Relaxed structures: Al4B3P3As4

A uniaxial stress strained Al4B3P3As4 along [0001]. Positive strain is tensile. Indices refer to the conventional cell of the ordered crystal (R3m). The atoms and the rest of the lattice relaxed, so that the only stress is the imposed one.

Al4B3P3As4 (R3m), relaxed in r2SCAN (VASP):
{"group": "R3m", "cell": {"a": 3.673, "c": 64.626}, "sites": [["Al", "3a", 0, 0, 0.0026], ["Al", "3a", 0, 0, 0.2858], ["Al", "3a", 0, 0, 0.4295], ["Al", "3a", 0, 0, 0.8565], ["As", "3a", 0, 0, 0.1743], ["As", "3a", 0, 0, 0.6035], ["As", "3a", 0, 0, 0.7473], ["As", "3a", 0, 0, 0.8945], ["B", "3a", 0, 0, 0.1421], ["B", "3a", 0, 0, 0.5714], ["B", "3a", 0, 0, 0.7152], ["P", "3a", 0, 0, 0.0392], ["P", "3a", 0, 0, 0.322], ["P", "3a", 0, 0, 0.4661]]}

Al4B3P3As4 (R3m), relaxed in PBEsol (VASP):
{"group": "R3m", "cell": {"a": 3.655, "c": 64.779}, "sites": [["Al", "3a", 0, 0, 0.0029], ["Al", "3a", 0, 0, 0.2859], ["Al", "3a", 0, 0, 0.4297], ["Al", "3a", 0, 0, 0.8566], ["As", "3a", 0, 0, 0.1739], ["As", "3a", 0, 0, 0.6033], ["As", "3a", 0, 0, 0.7471], ["As", "3a", 0, 0, 0.8946], ["B", "3a", 0, 0, 0.1419], ["B", "3a", 0, 0, 0.5713], ["B", "3a", 0, 0, 0.7151], ["P", "3a", 0, 0, 0.0394], ["P", "3a", 0, 0, 0.322], ["P", "3a", 0, 0, 0.4663]]}

Al4B3P3As4 (R3m), -0.75% uniaxial strain along [0001], relaxed in r2SCAN (VASP):
{"group": "R3m", "cell": {"a": 3.679, "c": 64.14}, "sites": [["Al", "3a", 0, 0, 0.1436], ["Al", "3a", 0, 0, 0.5705], ["Al", "3a", 0, 0, 0.7143], ["Al", "3a", 0, 0, 0.9975], ["As", "3a", 0, 0, 0.1054], ["As", "3a", 0, 0, 0.2526], ["As", "3a", 0, 0, 0.3964], ["As", "3a", 0, 0, 0.8257], ["B", "3a", 0, 0, 0.2849], ["B", "3a", 0, 0, 0.4286], ["B", "3a", 0, 0, 0.8579], ["P", "3a", 0, 0, 0.5339], ["P", "3a", 0, 0, 0.6779], ["P", "3a", 0, 0, 0.9608]]}

Al4B3P3As4 (R3m), -0.75% uniaxial strain along [0001], relaxed in PBEsol (VASP):
{"group": "R3m", "cell": {"a": 3.662, "c": 64.293}, "sites": [["Al", "3a", 0, 0, 0.1434], ["Al", "3a", 0, 0, 0.5703], ["Al", "3a", 0, 0, 0.7142], ["Al", "3a", 0, 0, 0.9972], ["As", "3a", 0, 0, 0.1053], ["As", "3a", 0, 0, 0.2528], ["As", "3a", 0, 0, 0.3967], ["As", "3a", 0, 0, 0.826], ["B", "3a", 0, 0, 0.285], ["B", "3a", 0, 0, 0.4287], ["B", "3a", 0, 0, 0.8581], ["P", "3a", 0, 0, 0.5337], ["P", "3a", 0, 0, 0.6779], ["P", "3a", 0, 0, 0.9606]]}

Al4B3P3As4 (R3m), +0.75% uniaxial strain along [0001], relaxed in r2SCAN (VASP):
{"group": "R3m", "cell": {"a": 3.668, "c": 65.109}, "sites": [["Al", "3a", 0, 0, 0.1435], ["Al", "3a", 0, 0, 0.5704], ["Al", "3a", 0, 0, 0.7142], ["Al", "3a", 0, 0, 0.9974], ["As", "3a", 0, 0, 0.1055], ["As", "3a", 0, 0, 0.2527], ["As", "3a", 0, 0, 0.3965], ["As", "3a", 0, 0, 0.8258], ["B", "3a", 0, 0, 0.2848], ["B", "3a", 0, 0, 0.4285], ["B", "3a", 0, 0, 0.8579], ["P", "3a", 0, 0, 0.5339], ["P", "3a", 0, 0, 0.6781], ["P", "3a", 0, 0, 0.9608]]}

Al4B3P3As4 (R3m), +0.75% uniaxial strain along [0001], relaxed in PBEsol (VASP):
{"group": "R3m", "cell": {"a": 3.649, "c": 65.265}, "sites": [["Al", "3a", 0, 0, 0.1434], ["Al", "3a", 0, 0, 0.5702], ["Al", "3a", 0, 0, 0.7141], ["Al", "3a", 0, 0, 0.9971], ["As", "3a", 0, 0, 0.1054], ["As", "3a", 0, 0, 0.253], ["As", "3a", 0, 0, 0.3968], ["As", "3a", 0, 0, 0.8261], ["B", "3a", 0, 0, 0.2848], ["B", "3a", 0, 0, 0.4286], ["B", "3a", 0, 0, 0.858], ["P", "3a", 0, 0, 0.5338], ["P", "3a", 0, 0, 0.6781], ["P", "3a", 0, 0, 0.9606]]}

Al4B3P3As4 (R3m), +1.5% uniaxial strain along [0001], relaxed in r2SCAN (VASP):
{"group": "R3m", "cell": {"a": 3.662, "c": 65.594}, "sites": [["Al", "3a", 0, 0, 0.1435], ["Al", "3a", 0, 0, 0.5704], ["Al", "3a", 0, 0, 0.7142], ["Al", "3a", 0, 0, 0.9973], ["As", "3a", 0, 0, 0.1055], ["As", "3a", 0, 0, 0.2528], ["As", "3a", 0, 0, 0.3966], ["As", "3a", 0, 0, 0.8259], ["B", "3a", 0, 0, 0.2847], ["B", "3a", 0, 0, 0.4285], ["B", "3a", 0, 0, 0.8578], ["P", "3a", 0, 0, 0.5339], ["P", "3a", 0, 0, 0.6781], ["P", "3a", 0, 0, 0.9608]]}

Al4B3P3As4 (R3m), +1.5% uniaxial strain along [0001], relaxed in PBEsol (VASP):
{"group": "R3m", "cell": {"a": 3.643, "c": 65.751}, "sites": [["Al", "3a", 0, 0, 0.003], ["Al", "3a", 0, 0, 0.2859], ["Al", "3a", 0, 0, 0.4298], ["Al", "3a", 0, 0, 0.8566], ["As", "3a", 0, 0, 0.1738], ["As", "3a", 0, 0, 0.6031], ["As", "3a", 0, 0, 0.747], ["As", "3a", 0, 0, 0.8946], ["B", "3a", 0, 0, 0.142], ["B", "3a", 0, 0, 0.5714], ["B", "3a", 0, 0, 0.7152], ["P", "3a", 0, 0, 0.0394], ["P", "3a", 0, 0, 0.3219], ["P", "3a", 0, 0, 0.4662]]}

Al4B3P3As4 (R3m), +1.5% uniaxial strain along [0001], other dimensions held, relaxed in r2SCAN (VASP):
{"group": "R3m", "cell": {"a": 3.673, "c": 65.594}, "sites": [["Al", "3a", 0, 0, 0.0026], ["Al", "3a", 0, 0, 0.2858], ["Al", "3a", 0, 0, 0.4296], ["Al", "3a", 0, 0, 0.8565], ["As", "3a", 0, 0, 0.1742], ["As", "3a", 0, 0, 0.6035], ["As", "3a", 0, 0, 0.7472], ["As", "3a", 0, 0, 0.8945], ["B", "3a", 0, 0, 0.1422], ["B", "3a", 0, 0, 0.5715], ["B", "3a", 0, 0, 0.7153], ["P", "3a", 0, 0, 0.0392], ["P", "3a", 0, 0, 0.3219], ["P", "3a", 0, 0, 0.4661]]}

Al4B3P3As4 (R3m), +1.5% uniaxial strain along [0001], other dimensions held, relaxed in PBEsol (VASP):
{"group": "R3m", "cell": {"a": 3.655, "c": 65.751}, "sites": [["Al", "3a", 0, 0, 0.0029], ["Al", "3a", 0, 0, 0.2859], ["Al", "3a", 0, 0, 0.4298], ["Al", "3a", 0, 0, 0.8566], ["As", "3a", 0, 0, 0.1738], ["As", "3a", 0, 0, 0.6032], ["As", "3a", 0, 0, 0.747], ["As", "3a", 0, 0, 0.8946], ["B", "3a", 0, 0, 0.142], ["B", "3a", 0, 0, 0.5714], ["B", "3a", 0, 0, 0.7152], ["P", "3a", 0, 0, 0.0394], ["P", "3a", 0, 0, 0.3219], ["P", "3a", 0, 0, 0.4662]]}
